Relaxed structures: Sn2Ge5Si5

A uniaxial stress strained Sn2Ge5Si5 along [11-20]. Positive strain is tensile. Indices refer to the conventional cell of the ordered crystal (P3m1). The atoms and the rest of the lattice relaxed, so that the only stress is the imposed one.

Sn2Ge5Si5 (P3m1), +1% uniaxial strain along [11-20], relaxed in PBE (Quantum ESPRESSO):
{"group": "Cm", "cell": {"a": 7.07, "b": 4.134, "c": 20.042, "beta": 90.18}, "sites": [["Ge", "2a", 0.1664, 0.5, 0.924], ["Ge", "2a", 0.167, 0.5, 0.0489], ["Ge", "2a", 0.3328, 0, 0.5788], ["Ge", "2a", 0.3336, 0, 0.2073], ["Ge", "2a", 0.3342, 0, 0.7028], ["Si", "2a", 0.0004, 0, 0.8864], ["Si", "2a", 0.0006, 0, 0.3625], ["Si", "2a", 0.1668, 0.5, 0.5417], ["Si", "2a", 0.333, 0, 0.0861], ["Si", "2a", 0.4996, 0.5, 0.2452], ["Sn", "2a", 0.1661, 0.5, 0.4108], ["Sn", "2a", 0.4997, 0.5, 0.7556]]}

Sn2Ge5Si5 (P3m1), +2% uniaxial strain along [11-20], relaxed in PBE (Quantum ESPRESSO):
{"group": "Cm", "cell": {"a": 7.054, "b": 4.175, "c": 20.016, "beta": 90.37}, "sites": [["Ge", "2a", 0.166, 0.5, 0.9238], ["Ge", "2a", 0.1672, 0.5, 0.049], ["Ge", "2a", 0.3324, 0, 0.5788], ["Ge", "2a", 0.3338, 0, 0.2074], ["Ge", "2a", 0.3349, 0, 0.7029], ["Si", "2a", 0.0006, 0, 0.8864], ["Si", "2a", 0.0012, 0, 0.3627], ["Si", "2a", 0.1671, 0.5, 0.5418], ["Si", "2a", 0.3325, 0, 0.086], ["Si", "2a", 0.4992, 0.5, 0.2451], ["Sn", "2a", 0.1657, 0.5, 0.4107], ["Sn", "2a", 0.4993, 0.5, 0.7555]]}

Sn2Ge5Si5 (P3m1), +3% uniaxial strain along [11-20], relaxed in PBE (Quantum ESPRESSO):
{"group": "Cm", "cell": {"a": 7.035, "b": 4.216, "c": 19.988, "beta": 90.55}, "sites": [["Ge", "2a", 0.1657, 0.5, 0.9237], ["Ge", "2a", 0.1675, 0.5, 0.0491], ["Ge", "2a", 0.3321, 0, 0.5787], ["Ge", "2a", 0.334, 0, 0.2075], ["Ge", "2a", 0.3358, 0, 0.7031], ["Si", "2a", 0.001, 0, 0.8864], ["Si", "2a", 0.0017, 0, 0.3629], ["Si", "2a", 0.1673, 0.5, 0.5418], ["Si", "2a", 0.3322, 0, 0.0859], ["Si", "2a", 0.4987, 0.5, 0.2451], ["Sn", "2a", 0.165, 0.5, 0.4105], ["Sn", "2a", 0.499, 0.5, 0.7552]]}

Sn2Ge5Si5 (P3m1), +3% uniaxial strain along [11-20], other dimensions held, relaxed in PBE (Quantum ESPRESSO):
{"group": "Cm", "cell": {"a": 7.09, "b": 4.216, "c": 20.07, "beta": 90.0}, "sites": [["Ge", "2a", 0.1663, 0.5, 0.9237], ["Ge", "2a", 0.1678, 0.5, 0.0491], ["Ge", "2a", 0.3321, 0, 0.5788], ["Ge", "2a", 0.334, 0, 0.2076], ["Ge", "2a", 0.3355, 0, 0.7031], ["Si", "2a", 0.001, 0, 0.3629], ["Si", "2a", 0.0014, 0, 0.8863], ["Si", "2a", 0.1671, 0.5, 0.5417], ["Si", "2a", 0.3327, 0, 0.086], ["Si", "2a", 0.4988, 0.5, 0.2452], ["Sn", "2a", 0.1645, 0.5, 0.4104], ["Sn", "2a", 0.4988, 0.5, 0.7551]]}
